Crystal record: Al3GaSbAs3 (R3m)

This crystal was derived from GaSb (F-43m) by replacing 75% of the Ga by Al in an ordered pattern, then replacing 75% of the Sb by As in an ordered pattern.

We optimised the atoms and lattice with plane-wave PBEsol in VASP, keeping the symmetry. We then ran the hybrid HSE06@PBE (GPAW) on the result. For comparison we relaxed it with the machine-learned potential PET-OMAD-S and revPBE (GPAW).

Computing times, on virtual CPUs of a shared server
Method | k-points | One run
PBEsol (VASP) | 4×4×4 | not given
HSE06@PBE (GPAW) | 2×2×2 | 26 s on 2 CPUs
PET-OMAD-S | n/a | under 1 s on 1 CPU
One run is the wall time to compute the 8-atom cell from scratch, at fixed geometry with those k-points, plus any analysis of its bands, orbitals and charges, which differs between methods.

data_Al3GaSbAs3
_symmetry_space_group_name_H-M 'R3m'
_symmetry_Int_Tables_number 160
_cell_length_a 8.202
_cell_length_b 8.202
_cell_length_c 10.037
_cell_angle_alpha 90
_cell_angle_beta 90
_cell_angle_gamma 120
loop_
_atom_site_label
_atom_site_fract_x
_atom_site_fract_y
_atom_site_fract_z
Al1 0.1599 0.3198 0.3308
Ga1 0 0 0.0068
As1 0.1663 0.3325 0.084
Sb1 0 0 0.7488

Al has 3 As at 2.48 and 1 Sb at 2.61 Å; Ga has 3 As at 2.49 and 1 Sb at 2.59 Å.

Property | Method and value
Band gap (eV) | PBEsol gives 0.53, HSE06@PBE gives 1.25, revPBE gives 0.61
Formation energy (eV/atom) | PBEsol gives −0.301, PET-OMAD-S gives −0.307, revPBE gives −0.367
Volume per atom (Å³) | PBEsol gives 24.37, PET-OMAD-S gives 24.34, revPBE gives 25.66
Bulk modulus (GPa) | PBEsol gives 66, PET-OMAD-S gives 61
Harmonic-mean electron mass (m_e) | PBEsol gives 0.094, revPBE gives 0.075
Harmonic-mean hole mass (m_e) | PBEsol gives 0.16, revPBE gives 0.15

In PBEsol the gap is direct in this ordered cell; the valence edge is mainly As p and Sb p.

At 0 K, PBEsol finds no imaginary vibration at the zone centre. Its PBEsol energy of mixing from Al3GaSb4 and Al3GaAs4 in the P-43m structure is +27 meV/atom.